Relaxed structures: Si3C2Ge

Films of Si3C2Ge with (110) faces were cut to different thicknesses. Each has the bulk's composition, and bare surfaces. Indices refer to the conventional cell of the ordered crystal (C2221). On the cubic axes of the simpler crystal in which C and Ge aren't told apart, (110) is of the type {310}. The in-plane lattice was held at the bulk's, and all atoms relaxed.

Si3C2Ge (C2221), relaxed in PBE (GPAW):
{"group": "C222_1", "cell": {"a": 4.826, "b": 14.134, "c": 4.787}, "sites": [["C", "4b", 0, 0.2541, 0.25], ["C", "4b", 0, 0.4107, 0.75], ["Ge", "4b", 0, 0.0872, 0.75], ["Si", "4a", 0.1809, 0.5, 0], ["Si", "8c", 0.2271, 0.3228, 0.5396]]}

The (110) surface of Si3C2Ge (C2221), 4.6 Å film, relaxed in PBE (GPAW):
12
Lattice="4.7872 0 0 0 7.4676 0 0 0 16.7708" pbc="T T F"
Ge 4.029 1.611 6.529
Si 1.994 5.17 7.252
Si 0.199 6.818 7.322
Si 1.974 1.946 8.006
C 3.655 5.6 7.991
C 1.314 3.717 8.125
C 3.707 2.191 8.646
C 1.261 0.308 8.78
Si 4.368 3.962 8.765
Si 2.592 6.558 9.449
Si 4.388 0.738 9.519
Ge 1.635 4.297 10.242

The (110) surface of Si3C2Ge (C2221), 9.1 Å film, relaxed in PBE (GPAW):
24
Lattice="4.7872 0 0 0 7.4676 0 0 0 21.3383" pbc="T T F"
Ge 4.22 1.71 6.227
Si 1.859 5.002 7.087
Si 0.155 6.905 7.327
C 1.12 3.328 7.539
C 3.548 5.524 7.892
Si 2.354 1.926 8.093
C 1.236 0.435 8.705
Si 4.489 3.94 8.686
Si 2.387 6.457 9.181
C 3.567 2.488 9.573
Si 0.2 1.239 10.168
Ge 1.195 4.768 10.267
Ge 3.589 7.048 11.071
Si 2.593 3.109 11.171
C 1.174 1.861 11.765
Si 4.78 5.359 12.157
C 3.63 3.913 12.633
Si 2.096 0.408 12.653
Si 4.748 2.422 13.245
C 1.155 6.292 13.446
C 3.514 1.02 13.799
Si 2.548 4.911 14.012
Si 4.252 6.814 14.251
Ge 1.826 2.638 15.111

The (110) surface of Si3C2Ge (C2221), 13.7 Å film, relaxed in PBE (GPAW):
36
Lattice="4.7872 0 0 0 7.4676 0 0 0 25.9058" pbc="T T F"
Ge 4.203 1.646 6.2
Si 1.853 4.998 7.109
Si 0.148 6.884 7.342
C 1.134 3.323 7.532
C 3.538 5.517 7.912
Si 2.363 1.898 8.066
C 1.249 0.418 8.706
Si 4.486 3.927 8.673
Si 2.386 6.444 9.228
C 3.578 2.46 9.548
Si 0.223 1.222 10.167
Ge 1.158 4.752 10.274
Si 2.562 3.091 11.096
Ge 3.626 7.065 11.081
C 1.189 1.825 11.818
Si 0.009 5.399 12.162
C 3.584 3.916 12.527
Si 2.205 0.391 12.732
Si 4.599 2.398 13.174
C 1.19 6.34 13.378
Si 2.402 4.857 13.744
C 3.582 0.963 14.087
Ge 1.232 3.191 14.824
Si 0.169 7.165 14.81
Ge 3.551 5.505 15.631
Si 2.616 1.567 15.739
C 1.185 0.329 16.358
Si 4.779 3.813 16.678
C 3.643 2.371 17.2
Si 2.092 6.329 17.233
Si 4.757 0.89 17.84
C 1.145 4.74 17.994
C 3.528 6.933 18.374
Si 2.541 3.372 18.563
Si 4.247 5.258 18.797
Ge 1.81 1.143 19.706
